Relaxed structures: SnPb2STe2

In SnPb2STe2, every Pb atom was replaced by Cd or Hg. Each began in the structure of SnPb2STe2, and the atoms and the lattice relaxed within its symmetry.

SnPb2STe2 (C2/m), relaxed in r2SCAN (VASP):
{"group": "C2/m", "cell": {"a": 7.739, "b": 13.329, "c": 7.737, "beta": 109.81}, "sites": [["Pb", "2b", 0, 0.5, 0], ["Pb", "2c", 0, 0, 0.5], ["Pb", "4g", 0, 0.1517, 0], ["S", "4i", 0.2341, 0.5, 0.7318], ["Sn", "4h", 0, 0.3533, 0.5], ["Te", "8j", 0.2477, 0.3252, 0.2524]]}

SnPb2STe2 (C2/m), relaxed in PBEsol (VASP):
{"group": "C2/m", "cell": {"a": 7.627, "b": 13.153, "c": 7.625, "beta": 109.84}, "sites": [["Pb", "2b", 0, 0.5, 0], ["Pb", "2c", 0, 0, 0.5], ["Pb", "4g", 0, 0.1482, 0], ["S", "4i", 0.2375, 0.5, 0.7367], ["Sn", "4h", 0, 0.3518, 0.5], ["Te", "8j", 0.2484, 0.3238, 0.2533]]}

SnCd2STe2 (C2/m), unstable to distortion according to a learned potential, relaxed in PBEsol (VASP):
{"group": "C2/m", "cell": {"a": 7.28, "b": 12.517, "c": 7.264, "beta": 110.02}, "sites": [["Cd", "2b", 0, 0.5, 0], ["Cd", "2c", 0, 0, 0.5], ["Cd", "4g", 0, 0.1465, 0], ["S", "4i", 0.2491, 0, 0.2483], ["Sn", "4h", 0, 0.352, 0.5], ["Te", "8j", 0.2452, 0.1654, 0.7601]]}

SnHg2STe2 (C2/m), unstable to distortion according to a learned potential, relaxed in PBEsol (VASP):
{"group": "C2/m", "cell": {"a": 7.318, "b": 12.496, "c": 7.292, "beta": 109.12}, "sites": [["Hg", "2b", 0, 0.5, 0], ["Hg", "2c", 0, 0, 0.5], ["Hg", "4g", 0, 0.1562, 0], ["S", "4i", 0.2229, 0.5, 0.7255], ["Sn", "4h", 0, 0.3543, 0.5], ["Te", "8j", 0.2434, 0.1628, 0.7541]]}

SnHg2STe2 (C2/m), held on the lattice of SnPb2STe2, relaxed in r2SCAN (VASP):
{"group": "C2/m", "cell": {"a": 7.739, "b": 13.329, "c": 7.736, "beta": 109.82}, "sites": [["Hg", "2b", 0, 0.5, 0], ["Hg", "2c", 0, 0, 0.5], ["Hg", "4g", 0, 0.1815, 0], ["S", "4i", 0.2066, 0.5, 0.7028], ["Sn", "4h", 0, 0.365, 0.5], ["Te", "8j", 0.2377, 0.1531, 0.7663]]}

SnHg2STe2 (C2/m), held on the lattice of SnPb2STe2, relaxed in PBEsol (VASP):
{"group": "C2/m", "cell": {"a": 7.628, "b": 13.136, "c": 7.624, "beta": 109.75}, "sites": [["Hg", "2b", 0, 0.5, 0], ["Hg", "2c", 0, 0, 0.5], ["Hg", "4g", 0, 0.1798, 0], ["S", "4i", 0.2103, 0.5, 0.7082], ["Sn", "4h", 0, 0.362, 0.5], ["Te", "8j", 0.2394, 0.1547, 0.7608]]}
